Relaxed structures: Ge3Si5

In Ge3Si5, every Ge atom was replaced by C or Sn. Each began in the structure of Ge3Si5, and the atoms and the lattice relaxed within its symmetry.

Ge3Si5 (Pm), relaxed in optB86b-vdW (VASP):
{"group": "Pm", "cell": {"a": 5.539, "b": 3.918, "c": 7.83, "beta": 90.02}, "sites": [["Ge", "1a", 0.5028, 0, 0.5021], ["Ge", "1b", 0.0032, 0.5, 0.2518], ["Ge", "1b", 0.7443, 0.5, 0.996], ["Si", "1a", 0.2449, 0, 0.7518], ["Si", "1a", 0.255, 0, 0.2482], ["Si", "1a", 0.492, 0, 0.9981], ["Si", "1b", 0.0026, 0.5, 0.7483], ["Si", "1b", 0.7553, 0.5, 0.5038]]}

C3Si5 (Pm), relaxed in r2SCAN (VASP):
{"group": "Pm", "cell": {"a": 4.698, "b": 3.176, "c": 6.687, "beta": 90.45}, "sites": [["C", "1a", 0.4755, 0, 0.5305], ["C", "1b", 0.7929, 0.5, 0.9584], ["C", "1b", 0.974, 0.5, 0.7538], ["Si", "1a", 0.2095, 0, 0.7421], ["Si", "1a", 0.3093, 0, 0.2749], ["Si", "1a", 0.5639, 0, 0.987], ["Si", "1b", 0.707, 0.5, 0.5296], ["Si", "1b", 0.9679, 0.5, 0.2238]]}

C3Si5 (Pm), relaxed in PBEsol (GPAW):
{"group": "Pm", "cell": {"a": 4.699, "b": 3.168, "c": 6.699, "beta": 90.48}, "sites": [["C", "1a", 0.4753, 0, 0.5321], ["C", "1b", 0.795, 0.5, 0.9552], ["C", "1b", 0.9728, 0.5, 0.7552], ["Si", "1a", 0.2083, 0, 0.7428], ["Si", "1a", 0.3117, 0, 0.2753], ["Si", "1a", 0.5651, 0, 0.9866], ["Si", "1b", 0.7071, 0.5, 0.5302], ["Si", "1b", 0.9646, 0.5, 0.2225]]}

Sn3Si5 (Pm), relaxed in optB86b-vdW (VASP):
{"group": "Pm", "cell": {"a": 5.895, "b": 4.15, "c": 8.288, "beta": 90.24}, "sites": [["Si", "1a", 0.2282, 0, 0.7573], ["Si", "1a", 0.2721, 0, 0.2411], ["Si", "1a", 0.4643, 0, 0.9907], ["Si", "1b", 0.011, 0.5, 0.7451], ["Si", "1b", 0.7753, 0.5, 0.517], ["Sn", "1a", 0.5117, 0, 0.5099], ["Sn", "1b", 0.0113, 0.5, 0.2552], ["Sn", "1b", 0.726, 0.5, 0.9836]]}

Sn3Si5 (Pm), held on the lattice of Ge3Si5, relaxed in r2SCAN (VASP):
{"group": "Pm", "cell": {"a": 5.512, "b": 3.903, "c": 7.809, "beta": 90.08}, "sites": [["Si", "1a", 0.2257, 0, 0.7603], ["Si", "1a", 0.2751, 0, 0.2457], ["Si", "1a", 0.4633, 0, 0.9933], ["Si", "1b", 0.0161, 0.5, 0.742], ["Si", "1b", 0.7753, 0.5, 0.5148], ["Sn", "1a", 0.5097, 0, 0.5148], ["Sn", "1b", 0.0088, 0.5, 0.2511], ["Sn", "1b", 0.726, 0.5, 0.978]]}

Sn3Si5 (Pm), held on the lattice of Ge3Si5, relaxed in PBEsol (GPAW):
{"group": "Pm", "cell": {"a": 5.517, "b": 3.911, "c": 7.821, "beta": 90.04}, "sites": [["Si", "1a", 0.2239, 0, 0.7748], ["Si", "1a", 0.2743, 0, 0.2628], ["Si", "1a", 0.4631, 0, 0.009], ["Si", "1b", 0.0201, 0.5, 0.7288], ["Si", "1b", 0.7775, 0.5, 0.4999], ["Sn", "1a", 0.5131, 0, 0.5316], ["Sn", "1b", 0.0077, 0.5, 0.2326], ["Sn", "1b", 0.7203, 0.5, 0.9604]]}
